Relaxed structures: Mo3Pt2Cu3

In Mo3Pt2Cu3, one Pt atom in 8 (next to 8 Cu and 4 Mo) was replaced by Ga or Ir. All runs used one cell of 32 atoms, in which the atoms and the lattice relaxed.

Mo3Pt2Cu3 (P-4m2), relaxed in PBEsol:
{"group": "P-4m2", "cell": {"a": 3.851, "c": 7.47}, "sites": [["Cu", "1c", 0.5, 0.5, 0.5], ["Cu", "2g", 0, 0.5, 0.747], ["Mo", "1b", 0.5, 0.5, 0], ["Mo", "2g", 0, 0.5, 0.2488], ["Pt", "1a", 0, 0, 0], ["Pt", "1d", 0, 0, 0.5]]}

Mo3Pt2Cu3 (P-4m2), relaxed in HSE06:
{"group": "P-4m2", "cell": {"a": 3.891, "c": 7.427}, "sites": [["Cu", "1c", 0.5, 0.5, 0.5], ["Cu", "2g", 0, 0.5, 0.7467], ["Mo", "1b", 0.5, 0.5, 0], ["Mo", "2g", 0, 0.5, 0.2456], ["Pt", "1a", 0, 0, 0], ["Pt", "1d", 0, 0, 0.5]]}

Ga substituting for Pt (next to 8 Cu and 4 Mo) in Mo3Pt2Cu3 (P-4m2), 1 in 8, relaxed in r2SCAN:
{"group": "I-4m2", "cell": {"a": 7.823, "c": 14.73}, "sites": [["Cu", "8g", 0.249, 0.249, 0.5], ["Cu", "8i", 0, 0.2444, 0.1192], ["Cu", "8i", 0, 0.248, 0.6235], ["Ga", "2a", 0, 0, 0], ["Mo", "8h", 0.2496, 0.2504, 0.25], ["Mo", "8i", 0, 0.2494, 0.374], ["Mo", "8i", 0, 0.2554, 0.8749], ["Pt", "2b", 0, 0, 0.5], ["Pt", "2c", 0, 0.5, 0.25], ["Pt", "2d", 0, 0.5, 0.75], ["Pt", "4e", 0, 0, 0.2477], ["Pt", "4f", 0, 0.5, 0.5]]}

Ga substituting for Pt (next to 8 Cu and 4 Mo) in Mo3Pt2Cu3 (P-4m2), 1 in 8, relaxed in PBEsol:
{"group": "I-4m2", "cell": {"a": 7.75, "c": 14.758}, "sites": [["Cu", "8g", 0.2489, 0.2489, 0.5], ["Cu", "8i", 0, 0.2452, 0.1201], ["Cu", "8i", 0, 0.248, 0.6239], ["Ga", "2a", 0, 0, 0], ["Mo", "8h", 0.2497, 0.2503, 0.25], ["Mo", "8i", 0, 0.2495, 0.3743], ["Mo", "8i", 0, 0.255, 0.875], ["Pt", "2b", 0, 0, 0.5], ["Pt", "2c", 0, 0.5, 0.25], ["Pt", "2d", 0, 0.5, 0.75], ["Pt", "4e", 0, 0, 0.248], ["Pt", "4f", 0, 0.5, 0.5001]]}

Ga substituting for Pt (next to 8 Cu and 4 Mo) in Mo3Pt2Cu3 (P-4m2), 1 in 8, relaxed in HSE06:
{"group": "I-4m2", "cell": {"a": 7.844, "c": 14.633}, "sites": [["Cu", "8g", 0.2485, 0.2485, 0.5], ["Cu", "8i", 0, 0.2445, 0.1193], ["Cu", "8i", 0, 0.2478, 0.6237], ["Ga", "2a", 0, 0, 0], ["Mo", "8h", 0.2497, 0.2503, 0.25], ["Mo", "8i", 0, 0.249, 0.3726], ["Mo", "8i", 0, 0.2564, 0.8735], ["Pt", "2b", 0, 0, 0.5], ["Pt", "2c", 0, 0.5, 0.25], ["Pt", "2d", 0, 0.5, 0.75], ["Pt", "4e", 0, 0, 0.247], ["Pt", "4f", 0, 0.5, 0.5001]]}

Ir substituting for Pt (next to 8 Cu and 4 Mo) in Mo3Pt2Cu3 (P-4m2), 1 in 8, relaxed in r2SCAN:
{"group": "I-4m2", "cell": {"a": 7.757, "c": 14.943}, "sites": [["Cu", "8g", 0.2487, 0.2487, 0], ["Cu", "8i", 0, 0.2511, 0.123], ["Cu", "8i", 0, 0.2513, 0.6228], ["Ir", "2a", 0, 0, 0], ["Mo", "8h", 0.2496, 0.2504, 0.25], ["Mo", "8i", 0, 0.2459, 0.8752], ["Mo", "8i", 0, 0.2499, 0.3743], ["Pt", "2b", 0, 0, 0.5], ["Pt", "2c", 0, 0.5, 0.25], ["Pt", "2d", 0, 0.5, 0.75], ["Pt", "4e", 0, 0, 0.251], ["Pt", "4f", 0, 0.5, 0.5003]]}

Ir substituting for Pt (next to 8 Cu and 4 Mo) in Mo3Pt2Cu3 (P-4m2), 1 in 8, relaxed in PBEsol:
{"group": "I-4m2", "cell": {"a": 7.686, "c": 14.968}, "sites": [["Cu", "8g", 0.2488, 0.2488, 0], ["Cu", "8i", 0, 0.251, 0.1235], ["Cu", "8i", 0, 0.2513, 0.6232], ["Ir", "2a", 0, 0, 0], ["Mo", "8h", 0.2496, 0.2504, 0.25], ["Mo", "8i", 0, 0.2461, 0.8754], ["Mo", "8i", 0, 0.2498, 0.3746], ["Pt", "2b", 0, 0, 0.5], ["Pt", "2c", 0, 0.5, 0.25], ["Pt", "2d", 0, 0.5, 0.75], ["Pt", "4e", 0, 0, 0.2508], ["Pt", "4f", 0, 0.5, 0.5002]]}

Ir substituting for Pt (next to 8 Cu and 4 Mo) in Mo3Pt2Cu3 (P-4m2), 1 in 8, relaxed in HSE06:
{"group": "I-4m2", "cell": {"a": 7.762, "c": 14.884}, "sites": [["Cu", "8g", 0.2487, 0.2487, 0], ["Cu", "8i", 0, 0.2512, 0.1233], ["Cu", "8i", 0, 0.2514, 0.623], ["Ir", "2a", 0, 0, 0], ["Mo", "8h", 0.2496, 0.2504, 0.25], ["Mo", "8i", 0, 0.2456, 0.8739], ["Mo", "8i", 0, 0.2499, 0.3729], ["Pt", "2b", 0, 0, 0.5], ["Pt", "2c", 0, 0.5, 0.25], ["Pt", "2d", 0, 0.5, 0.75], ["Pt", "4e", 0, 0, 0.2511], ["Pt", "4f", 0, 0.5, 0.5003]]}
